Relaxed structures: GaSeH

In GaSeH, every Ga atom was replaced by Al or In. Each began in the structure of GaSeH, and the atoms and the lattice relaxed within its symmetry.

GaSeH (P1), relaxed in rVV10 (our DFT code):
6
Lattice="3.8409 0.0012 -0.0148 1.9209 3.3245 -0.0145 0.1462 0.0534 10.1574" pbc="T T T"
Ga 5.769 3.322 2.338
Se 1.932 1.107 3.537
H 0.445 0.216 6.075
H 5.551 3.288 6.309
Se 2.051 1.153 8.863
Ga 5.897 3.374 10.023

GaSeH (P1), relaxed in r2SCAN+D3(BJ) (our DFT code):
6
Lattice="3.7525 0.0005 -0.0211 1.8762 3.2488 -0.0177 0.1264 0.0524 10.4008" pbc="T T T"
Ga 5.634 3.252 2.335
Se 1.888 1.088 3.517
H 0.426 0.208 6.233
H 5.402 3.2 6.44
Se 1.987 1.129 9.174
Ga 5.747 3.298 10.305

GaSeH (P1), relaxed in HSE06+D3(BJ) (our DFT code):
6
Lattice="3.7289 0.0007 -0.0209 1.8645 3.2278 -0.0179 0.1256 0.0507 10.1262" pbc="T T T"
Ga 5.599 3.229 2.305
Se 1.876 1.079 3.492
H 0.43 0.21 6.073
H 5.363 3.178 6.264
Se 1.974 1.119 8.863
Ga 5.71 3.275 9.999

GaSeH (P1), relaxed in PBEsol+D3 (SIESTA):
6
Lattice="3.7471 0.0017 -0.0283 1.8745 3.2417 -0.0235 0.1054 0.044 9.7305" pbc="T T T"
Ga 5.627 3.242 2.239
Se 1.888 1.082 3.463
H 0.452 0.211 5.844
H 5.345 3.199 5.998
Se 1.955 1.11 8.399
Ga 5.713 3.278 9.554

GaSeH (P1), relaxed in rev-vdW-DF2 (CP2K):
6
Lattice="3.8072 0.0012 -0.0029 1.904 3.2972 -0.0098 0.1774 0.0494 10.3669" pbc="T T T"
Ga 3.803 0.012 2.374
Se 1.901 1.112 3.562
H 0.444 0.192 6.187
H 5.556 3.235 6.508
Se 2.078 1.147 9.088
Ga 0.177 0.051 10.279

AlSeH (P1), relaxed in rVV10 (our DFT code):
6
Lattice="3.8053 0.0008 -0.0159 1.9028 3.2938 -0.0139 0.1427 0.0568 10.3191" pbc="T T T"
Al 5.713 3.297 2.411
Se 1.912 1.102 3.593
H 0.44 0.212 6.18
H 5.49 3.249 6.404
Se 2.034 1.149 9.004
Al 5.845 3.348 10.146

AlSeH (P1), relaxed in r2SCAN+D3(BJ) (our DFT code):
6
Lattice="3.741 0.0005 -0.019 1.8703 3.2386 -0.0158 0.1328 0.0548 10.5984" pbc="T T T"
Al 5.618 3.239 2.432
Se 1.883 1.082 3.598
H 0.428 0.2 6.339
H 5.387 3.209 6.578
Se 1.99 1.127 9.337
Al 5.737 3.289 10.457

AlSeH (P1), relaxed in HSE06+D3(BJ) (our DFT code):
6
Lattice="3.7044 0.0005 -0.0215 1.8521 3.2067 -0.0181 0.1237 0.0506 10.3346" pbc="T T T"
Al 5.563 3.207 2.389
Se 1.865 1.072 3.569
H 0.432 0.211 6.213
H 5.319 3.159 6.378
Se 1.96 1.111 9.04
Al 5.671 3.252 10.168

InSeH (P1), relaxed in rVV10 (our DFT code):
6
Lattice="4.1018 0.0022 -0.0317 2.0522 3.5479 -0.0269 0.1126 0.0451 10.3243" pbc="T T T"
In 6.16 3.55 2.507
Se 2.066 1.185 3.839
H 0.442 0.219 6.254
H 5.903 3.503 6.306
Se 2.136 1.213 8.745
In 6.25 3.586 9.998

InSeH (P1), relaxed in r2SCAN+D3(BJ) (our DFT code):
6
Lattice="4.0199 0.001 -0.0316 2.0103 3.4791 -0.027 0.113 0.0445 10.5911" pbc="T T T"
In 6.04 3.485 2.514
Se 2.029 1.168 3.819
H 0.436 0.19 6.402
H 5.773 3.44 6.483
Se 2.099 1.195 9.092
In 6.13 3.52 10.318

InSeH (P1), relaxed in HSE06+D3(BJ) (our DFT code):
6
Lattice="3.9831 0.0015 -0.0341 1.9923 3.4463 -0.0289 0.1023 0.0412 10.2065" pbc="T T T"
In 5.985 3.453 2.456
Se 2.011 1.158 3.765
H 0.432 0.195 6.189
H 5.709 3.394 6.222
Se 2.067 1.181 8.672
In 6.063 3.485 9.897

InSeH (P1), relaxed in rev-vdW-DF2 (CP2K):
6
Lattice="4.0734 0.0012 -0.0302 2.0372 3.5256 -0.0255 0.1171 0.0474 10.52" pbc="T T T"
In 6.12 3.534 2.519
Se 2.055 1.185 3.852
H 0.428 0.199 6.365
H 5.863 3.472 6.456
Se 2.132 1.217 8.965
In 4.18 0.047 10.247

AlSeH (P1), held on the lattice of GaSeH, relaxed in rVV10 (our DFT code):
6
Lattice="3.8386 0.001 -0.0183 1.9196 3.3222 -0.0163 0.137 0.053 10.1495" pbc="T T T"
Al 5.762 3.321 2.386
Se 1.929 1.107 3.555
H 0.455 0.224 6.126
H 5.528 3.283 6.245
Se 2.039 1.148 8.83
Al 5.885 3.367 9.954

AlSeH (P1), held on the lattice of GaSeH, relaxed in r2SCAN+D3(BJ) (our DFT code):
6
Lattice="3.7521 0.0005 -0.0189 1.8759 3.2487 -0.0162 0.1336 0.0536 10.4173" pbc="T T T"
Al 5.635 3.254 2.41
Se 1.889 1.09 3.57
H 0.438 0.215 6.285
H 5.397 3.182 6.411
Se 1.995 1.134 9.144
Al 3.878 0.054 10.273

AlSeH (P1), held on the lattice of GaSeH, relaxed in HSE06+D3(BJ) (our DFT code):
6
Lattice="3.7283 0.0006 -0.0202 1.8641 3.2274 -0.0177 0.1279 0.0502 10.1279" pbc="T T T"
Al 5.599 3.232 2.366
Se 1.877 1.082 3.532
H 0.44 0.211 6.114
H 5.354 3.167 6.227
Se 1.976 1.12 8.825
Al 5.711 3.276 9.941
